Relaxed structures: Y2AsSb

Hydrostatic pressure was applied to Y2AsSb. The atoms and the lattice relaxed at each pressure.

Y2AsSb (P3m1), relaxed in SOGGA (VASP):
{"group": "P3m1", "cell": {"a": 4.136, "c": 14.204}, "sites": [["As", "1a", 0, 0, 0.0054], ["As", "1b", "1/3", "2/3", 0.2429], ["Sb", "1a", 0, 0, 0.4946], ["Sb", "1c", "2/3", "1/3", 0.7573], ["Y", "1b", "1/3", "2/3", 0.6233], ["Y", "1b", "1/3", "2/3", 0.8938], ["Y", "1c", "2/3", "1/3", 0.1197], ["Y", "1c", "2/3", "1/3", 0.3631]]}

Y2AsSb (P3m1), at 1.5 GPa, relaxed in r2SCAN (VASP):
{"group": "P3m1", "cell": {"a": 4.188, "c": 14.268}, "sites": [["As", "1a", 0, 0, 0.0053], ["As", "1b", "1/3", "2/3", 0.2431], ["Sb", "1a", 0, 0, 0.4947], ["Sb", "1c", "2/3", "1/3", 0.7571], ["Y", "1b", "1/3", "2/3", 0.6235], ["Y", "1b", "1/3", "2/3", 0.8928], ["Y", "1c", "2/3", "1/3", 0.1199], ["Y", "1c", "2/3", "1/3", 0.3638]]}

Y2AsSb (P3m1), at 1.5 GPa, relaxed in PBEsol (VASP):
{"group": "P3m1", "cell": {"a": 4.124, "c": 14.154}, "sites": [["As", "1a", 0, 0, 0.0054], ["As", "1b", "1/3", "2/3", 0.243], ["Sb", "1a", 0, 0, 0.4946], ["Sb", "1c", "2/3", "1/3", 0.7572], ["Y", "1b", "1/3", "2/3", 0.6233], ["Y", "1b", "1/3", "2/3", 0.8937], ["Y", "1c", "2/3", "1/3", 0.1198], ["Y", "1c", "2/3", "1/3", 0.3631]]}

Y2AsSb (P3m1), at 1.5 GPa, relaxed in SOGGA (VASP):
{"group": "P3m1", "cell": {"a": 4.105, "c": 14.138}, "sites": [["As", "1a", 0, 0, 0.0054], ["As", "1b", "1/3", "2/3", 0.2429], ["Sb", "1a", 0, 0, 0.4945], ["Sb", "1c", "2/3", "1/3", 0.7573], ["Y", "1b", "1/3", "2/3", 0.6233], ["Y", "1b", "1/3", "2/3", 0.8939], ["Y", "1c", "2/3", "1/3", 0.1198], ["Y", "1c", "2/3", "1/3", 0.363]]}

Y2AsSb (P3m1), at 3 GPa, relaxed in r2SCAN (VASP):
{"group": "P3m1", "cell": {"a": 4.158, "c": 14.201}, "sites": [["As", "1a", 0, 0, 0.0053], ["As", "1b", "1/3", "2/3", 0.243], ["Sb", "1a", 0, 0, 0.4946], ["Sb", "1c", "2/3", "1/3", 0.7571], ["Y", "1b", "1/3", "2/3", 0.6234], ["Y", "1b", "1/3", "2/3", 0.893], ["Y", "1c", "2/3", "1/3", 0.1199], ["Y", "1c", "2/3", "1/3", 0.3636]]}

Y2AsSb (P3m1), at 3 GPa, relaxed in PBEsol (VASP):
{"group": "P3m1", "cell": {"a": 4.094, "c": 14.091}, "sites": [["As", "1a", 0, 0, 0.0054], ["As", "1b", "1/3", "2/3", 0.2429], ["Sb", "1a", 0, 0, 0.4945], ["Sb", "1c", "2/3", "1/3", 0.7573], ["Y", "1b", "1/3", "2/3", 0.6233], ["Y", "1b", "1/3", "2/3", 0.8938], ["Y", "1c", "2/3", "1/3", 0.1198], ["Y", "1c", "2/3", "1/3", 0.363]]}

Y2AsSb (P3m1), at 3 GPa, relaxed in SOGGA (VASP):
{"group": "P3m1", "cell": {"a": 4.076, "c": 14.079}, "sites": [["As", "1a", 0, 0, 0.0055], ["As", "1b", "1/3", "2/3", 0.2429], ["Sb", "1a", 0, 0, 0.4944], ["Sb", "1c", "2/3", "1/3", 0.7573], ["Y", "1b", "1/3", "2/3", 0.6232], ["Y", "1b", "1/3", "2/3", 0.894], ["Y", "1c", "2/3", "1/3", 0.1198], ["Y", "1c", "2/3", "1/3", 0.3628]]}

Y2AsSb (P3m1), at 6 GPa, relaxed in r2SCAN (VASP):
{"group": "P3m1", "cell": {"a": 4.105, "c": 14.081}, "sites": [["As", "1a", 0, 0, 0.0054], ["As", "1b", "1/3", "2/3", 0.243], ["Sb", "1a", 0, 0, 0.4945], ["Sb", "1c", "2/3", "1/3", 0.7571], ["Y", "1b", "1/3", "2/3", 0.6233], ["Y", "1b", "1/3", "2/3", 0.8933], ["Y", "1c", "2/3", "1/3", 0.12], ["Y", "1c", "2/3", "1/3", 0.3633]]}

Y2AsSb (P3m1), at 6 GPa, relaxed in PBEsol (VASP):
{"group": "P3m1", "cell": {"a": 4.042, "c": 13.983}, "sites": [["As", "1a", 0, 0, 0.0056], ["As", "1b", "1/3", "2/3", 0.2429], ["Sb", "1a", 0, 0, 0.4943], ["Sb", "1c", "2/3", "1/3", 0.7573], ["Y", "1b", "1/3", "2/3", 0.6232], ["Y", "1b", "1/3", "2/3", 0.8939], ["Y", "1c", "2/3", "1/3", 0.12], ["Y", "1c", "2/3", "1/3", 0.3628]]}

Y2AsSb (P3m1), at 6 GPa, relaxed in SOGGA (VASP):
{"group": "P3m1", "cell": {"a": 4.023, "c": 13.978}, "sites": [["As", "1a", 0, 0, 0.0057], ["As", "1b", "1/3", "2/3", 0.2428], ["Sb", "1a", 0, 0, 0.4943], ["Sb", "1c", "2/3", "1/3", 0.7574], ["Y", "1b", "1/3", "2/3", 0.6231], ["Y", "1b", "1/3", "2/3", 0.8942], ["Y", "1c", "2/3", "1/3", 0.12], ["Y", "1c", "2/3", "1/3", 0.3626]]}
